Relaxed structures: Au

Hydrostatic pressure was applied to Au. The atoms and the lattice relaxed at each pressure.

Au (Fm-3m), at 2 GPa, relaxed in PBE+D3 (VASP):
{"group": "Fm-3m", "cell": {"a": 4.08}, "sites": [["Au", "4a", 0, 0, 0]]}

Au (Fm-3m), at 2 GPa, relaxed in r2SCAN (our DFT code):
{"group": "Fm-3m", "cell": {"a": 4.107}, "sites": [["Au", "4a", 0, 0, 0]]}

Au (Fm-3m), at 2 GPa, relaxed in PBE (SIESTA):
{"group": "Fm-3m", "cell": {"a": 4.159}, "sites": [["Au", "4a", 0, 0, 0]]}

Au (Fm-3m), at 4 GPa, relaxed in PBE+D3 (VASP):
{"group": "Fm-3m", "cell": {"a": 4.064}, "sites": [["Au", "4a", 0, 0, 0]]}

Au (Fm-3m), at 4 GPa, relaxed in r2SCAN (our DFT code):
{"group": "Fm-3m", "cell": {"a": 4.091}, "sites": [["Au", "4a", 0, 0, 0]]}

Au (Fm-3m), at 4 GPa, relaxed in PBE (SIESTA):
{"group": "Fm-3m", "cell": {"a": 4.142}, "sites": [["Au", "4a", 0, 0, 0]]}

Au (Fm-3m), at 8 GPa, relaxed in PBE+D3 (VASP):
{"group": "Fm-3m", "cell": {"a": 4.035}, "sites": [["Au", "4a", 0, 0, 0]]}

Au (Fm-3m), at 8 GPa, relaxed in r2SCAN (our DFT code):
{"group": "Fm-3m", "cell": {"a": 4.062}, "sites": [["Au", "4a", 0, 0, 0]]}

Au (Fm-3m), at 8 GPa, relaxed in PBE (SIESTA):
{"group": "Fm-3m", "cell": {"a": 4.109}, "sites": [["Au", "4a", 0, 0, 0]]}
